In4GaScSb6 (Pmm2)

In4GaScSb6 was modelled from Ga5AlN6 (Pmm2; itself made from GaN by substitution) by replacing Al by Sc, then replacing 80% of the Ga by In in an ordered pattern, then replacing N by Sb.

How was it computed?
We optimised the atoms and lattice with plane-wave r2SCAN in VASP, keeping the symmetry. We then ran the hybrid HSE06 (VASP) on the result. For comparison we relaxed it with PBEsol (VASP).

Computing times, on virtual CPUs of a shared Intel Xeon server
Method | k-points | One run
r2SCAN (VASP) | 6×2×4 | 3 min on 6 CPUs
PBEsol (VASP) | 6×2×4 | 2.6 min on 4 CPUs
rSCAN (VASP) | 6×2×4 | 14 min on 2 CPUs
v2-sregTM (VASP) | 6×2×4 | 7.6 min on 2 CPUs
Hartree-Fock (VASP) | 4×1×3 | 11 min on 12 CPUs
HSE06 (VASP) | 4×1×3 | 7.5 min on 12 CPUs
One run is the wall time to compute the 12-atom cell from scratch, at fixed geometry with those k-points, plus any analysis of its bands, orbitals and charges, which differs between methods.

Spin-orbit coupling is left out of the properties listed below, though the crystal holds Sb.

Where are the atoms?
{"space_group": "Pmm2 (No. 25)", "abc_angstrom": [4.586, 13.835, 6.486], "angles": [90, 90, 90], "sites": [["Sb", "2g", 0, 0.1569, 0.7528], ["Sb", "2h", 0.5, 0.3304, 0.258], ["Sb", "1b", 0, 0.5, 0.7625], ["Sb", "1c", 0.5, 0, 0.2199], ["Sc", "1d", 0.5, 0.5, 0.5083], ["Ga", "1a", 0, 0, 0.9935], ["In", "2h", 0.5, 0.159, 0.4951], ["In", "2g", 0, 0.3267, 0.002]]}

What is known of its stability?
At 0 K, the machine-learned potential PET-OMAD-S finds no imaginary vibration in a supercell of 48 atoms.

What does the calculation predict?
Band gap (eV): r2SCAN gives 0.49, HSE06 gives 0.77, PBEsol gives 0.18
Formation energy (eV/atom): r2SCAN gives −0.285, PBEsol gives −0.110
Volume per atom (Å³): r2SCAN gives 34.29, PBEsol gives 33.67
Harmonic-mean electron mass (m_e): r2SCAN gives 0.074

In r2SCAN the gap is nearly direct; the valence edge is mainly Sb p. Hartree-Fock typically makes a semiconductor's gap 5.9 eV too wide. Hartree-Fock in the program VASP disagrees on the band gap, giving 5.75 eV.